Crystal record: Na4SiCO6 (C2)

This crystal was derived from Li4SiCO6 (C2; itself made from K2CO3 by substitution) by replacing Li by Na.

Method
We optimised the atoms and lattice with plane-wave PBE in Quantum ESPRESSO, keeping the symmetry. We then ran the hybrid HSE03 (VASP) on the result. For comparison we relaxed it with the machine-learned potential MACE-MPA-0.

Computing times, on virtual CPUs of a shared server
Method | k-points | One run
PBE (Quantum ESPRESSO) | 5×5×5 | 3 min on 4 CPUs
LAK (VASP) | 5×5×5 | not given
HSE03 (VASP) | 3×3×3 | not given
MACE-MPA-0 | n/a | under 1 s on 1 CPU
One run is the wall time to compute the 12-atom cell from scratch, at fixed geometry with those k-points, plus any analysis of its bands, orbitals and charges, which differs between methods.

A machine-learned potential finds that this structure, once disturbed, distorts and gains at least 59 meV per atom. The formation energy's elemental references include diamond-cubic C.

Structure
data_Na4SiCO6
_symmetry_space_group_name_H-M 'C2'
_symmetry_Int_Tables_number 5
_cell_length_a 5.389
_cell_length_b 10.325
_cell_length_c 6.189
_cell_angle_alpha 90
_cell_angle_beta 112.58
_cell_angle_gamma 90
loop_
_atom_site_label
_atom_site_fract_x
_atom_site_fract_y
_atom_site_fract_z
Na1 0 0.6375 0.5
Na2 0 0.3024 0
Na3 0.4441 0.4959 0.2392
C1 0 0.6986 0
O1 0.1795 0.3939 0.393
O2 0 0.1641 0.5
O3 0 0.8261 0
O4 0.3347 0.1372 0.0706
Si1 0 0.3175 0.5

Properties
Method | Band gap (eV) | Formation energy (eV/atom) | Volume per atom (Å³) | Harmonic-mean electron mass (m_e)
PBE | 2.85 | −1.892 | 13.25 | 0.562
HSE03 | 4.36 | n/a | n/a | n/a
MACE-MPA-0 | n/a | −2.021 | 13.30 | n/a

In PBE the gap is direct; the valence edge is mainly O p; the conduction edge is mainly Na s and O s.

Stability
At 0 K, MACE-MPA-0 finds it unstable, with imaginary vibration at the zone centre (down to 135i cm⁻¹).